Crystal record: Zr4Nb2CN5 (P-3m1)

Zr4Nb2CN5 was derived from Hf4Nb2CN5 (P-3m1; itself made from HfN by substitution) by replacing Hf by Zr.

How was it computed?
r2SCAN: meta-GGA DFT (VASP), gave the structure
PBEsol: plane-wave DFT (VASP), relaxed for itself
MACE-MPA-0: machine-learned potential, relaxed for itself

Computing times, on virtual CPUs of a shared server
Method | k-points | One run
r2SCAN (VASP) | 11×11×2 | not given
r2SCAN (GPAW) | 11×11×2 | 9.6 min on 8 CPUs
PBEsol (VASP) | 11×11×2 | not given
MS2 (VASP) | 11×11×2 | not given
MACE-MPA-0 | n/a | under 1 s on 1 CPU
One run is the wall time to compute the 12-atom cell from scratch, at fixed geometry with those k-points, plus any analysis of its bands, orbitals and charges, which differs between methods.

The formation energy's elemental references include diamond-cubic C. The density of states is a broadened average over interpolated bands, and can be 20% or more from the value at the Fermi level itself.

Where are the atoms?
The crystal is trigonal (P-3m1). Its primitive cell in fractional coordinates:
a, b, c = 3.129, 3.129, 16.567 Å; α, β, γ = 90°, 90°, 120°
C 0 0 0
N 0 0 0.8264
N 0 0 0.1736
N 0 0 0.3315
N 0 0 0.5
N 0 0 0.6685
Nb 0.3333 0.6667 0.251
Nb 0.6667 0.3333 0.749
Zr 0.6667 0.3333 0.082
Zr 0.3333 0.6667 0.918
Zr 0.6667 0.3333 0.4184
Zr 0.3333 0.6667 0.5816

What does the calculation predict?
Formation energy (eV/atom): r2SCAN gives −1.551, PBEsol gives −1.530, MACE-MPA-0 gives −1.353
Volume per atom (Å³): r2SCAN gives 11.71, PBEsol gives 11.45, MACE-MPA-0 gives 11.80
Bulk modulus (GPa): MACE-MPA-0 gives 288
Density of states within 0.4 eV of E_F (states/eV per atom): r2SCAN gives 0.26, PBEsol gives 0.28

It has no band gap in r2SCAN, and the states at the Fermi level are mainly Zr d and Nb d.

What is known of its stability?
At 0 K, MACE-MPA-0 finds no imaginary vibration in a supercell of 48 atoms.